Trigonal NiIrCo from first principles

NiIrCo was built from RuIrCo (P3m1; itself made from Co by substitution) by replacing Ru by Ni.

How was it computed?
We optimised the atoms and lattice with plane-wave PBEsol in our DFT code, keeping the symmetry. We then ran LDA (VASP) on the result. For comparison we relaxed it with the machine-learned potential PET-OMat-S.

Computing times, on virtual CPUs of a shared Intel Xeon (Granite Rapids) server
Method | k-points | One run
PBEsol (our DFT code) | 17×17×3 | 1.8 min on 4 CPUs
LDA (VASP) | 17×17×3 | not given
PET-OMat-S | n/a | under 1 s on 1 CPU
One run is the wall time to compute the 6-atom cell from scratch, at fixed geometry with those k-points, plus any analysis of its bands, orbitals and charges, which differs between methods.

The density of states is a broadened average over interpolated bands, and can be 20% or more from the value at the Fermi level itself. Bulk NiIrCo was computed with one antiparallel order, which can lower its symmetry. At its relaxed geometry under PBEsol, the parallel order ends within 15 meV per magnetic atom, so the true order is left open.

Where are the atoms?
The crystal is trigonal (P3m1). Its 6-atom cell in POSCAR format:
NiIrCo
1.0
1.299 0 2.2499
1.299 0 -2.2499
0 12.248 0
Co Ni Ir
2 2 2
Direct
0 0 0.996
0 0 0.496
0.6667 0.3333 0.3384
0.6667 0.3333 0.8384
0.3333 0.6667 0.1656
0.3333 0.6667 0.6656

What does the calculation predict?
Property | Method and value
Formation energy (eV/atom) | PET-OMat-S gives 0.063
Volume per atom (Å³) | PET-OMat-S gives 12.42
Bulk modulus (GPa) | PET-OMat-S gives 217
Density of states within 0.4 eV of E_F (states/eV per atom) | LDA gives 1.46

What is known of its stability?
At 0 K, PET-OMat-S finds no imaginary vibration at the zone centre. In PBEsol it is unstable against its elements.